Relaxed structures: NaBiS2

A uniaxial stress strained NaBiS2 along [100]. Positive strain is tensile. The atoms and the rest of the lattice relaxed, so that the only stress is the imposed one.

NaBiS2 (I41/amd), unstable to distortion according to a learned potential, relaxed in LDA (VASP):
{"group": "I4_1/amd", "origin": 2, "cell": {"a": 5.576, "c": 11.439}, "sites": [["Bi", "4b", 0, 0.25, 0.375], ["Na", "4a", 0, 0.25, 0.875], ["S", "8e", 0, 0.25, 0.1319]]}

NaBiS2 (I41/amd), -1.2% uniaxial strain along [100], relaxed in LDA (VASP):
{"group": "Imma", "cell": {"a": 5.509, "b": 5.585, "c": 11.463}, "sites": [["Bi", "4e", 0, 0.25, 0.3756], ["Na", "4e", 0, 0.25, 0.8746], ["S", "4e", 0, 0.25, 0.1323], ["S", "4e", 0, 0.25, 0.6178]]}

NaBiS2 (I41/amd), +1.2% uniaxial strain along [100], relaxed in LDA (VASP):
{"group": "Imma", "cell": {"a": 5.567, "b": 5.643, "c": 11.418}, "sites": [["Bi", "4e", 0, 0.25, 0.3755], ["Na", "4e", 0, 0.25, 0.8746], ["S", "4e", 0, 0.25, 0.1316], ["S", "4e", 0, 0.25, 0.6184]]}

NaBiS2 (I41/amd), +2.4% uniaxial strain along [100], relaxed in LDA (VASP):
{"group": "Imma", "cell": {"a": 5.558, "b": 5.71, "c": 11.398}, "sites": [["Bi", "4e", 0, 0.25, 0.376], ["Na", "4e", 0, 0.25, 0.8743], ["S", "4e", 0, 0.25, 0.1314], ["S", "4e", 0, 0.25, 0.6187]]}

NaBiS2 (I41/amd), +2.4% uniaxial strain along [100], other dimensions held, relaxed in LDA (VASP):
{"group": "Imma", "cell": {"a": 5.576, "b": 5.71, "c": 11.439}, "sites": [["Bi", "4e", 0, 0.25, 0.3759], ["Na", "4e", 0, 0.25, 0.8744], ["S", "4e", 0, 0.25, 0.132], ["S", "4e", 0, 0.25, 0.6181]]}
